Crystal record: Hg5Mg2Se7 (R-3m)

Hg5Mg2Se7 was built from Hg5Zn2Te7 (R-3m; itself made from HgTe by substitution) by replacing Zn by Mg, then replacing Te by Se.

The geometry is from r2SCAN (VASP, 450 eV cutoff) under symmetry constraints. Single-point runs followed with MGGAC (VASP). Values from PBEsol (VASP) and the machine-learned potential SevenNet-l3i5 follow a separate relaxation.

Computing times, on virtual CPUs of a shared Intel Xeon server
Method | k-points | One run
r2SCAN (VASP) | 10×10×10 | 5.5 min on 16 CPUs
PBEsol (VASP) | 10×10×10 | 3 min on 12 CPUs
MGGAC (VASP) | 10×10×10 | 6.2 min on 16 CPUs
SevenNet-l3i5 | n/a | under 1 s on 1 CPU
One run is the wall time to compute the 14-atom cell from scratch, at fixed geometry with those k-points, plus any analysis of its bands, orbitals and charges, which differs between methods.

A machine-learned potential finds that this structure, once disturbed, distorts and gains at least 82 meV per atom. MGGAC is a meta-GGA whose exchange comes from a model hole and depends on the kinetic energy density alone. The density of states is a broadened average over interpolated bands, and can be 20% or more from the value at the Fermi level itself.

Method | Formation energy (eV/atom) | Volume per atom (Å³) | Density of states within 0.4 eV of E_F (states/eV per atom)
r2SCAN | −0.460 | 22.92 | 0.35
PBEsol | −0.405 | 22.28 | 0.35
SevenNet-l3i5 | −0.358 | 23.59 | n/a
MGGAC | n/a | n/a | 0.30

It has no band gap in r2SCAN, and the states at the Fermi level are mainly Se p.

At 0 K, SevenNet-l3i5 finds it unstable, with imaginary vibration at the zone centre (down to 67i cm⁻¹).

Trigonal, R-3m (No. 166, hexagonal axes), with a = 4.002 Å, c = 69.401 Å
Mg 6c (0, 0, 0.3557)
Se 6c (0, 0, 0.4267), 6c (0, 0, 0.2892), 3a (0, 0, 0), 6c (0, 0, 0.1423)
Hg 6c (0, 0, 0.2155), 6c (0, 0, 0.0692), 3b (0, 0, 1/2)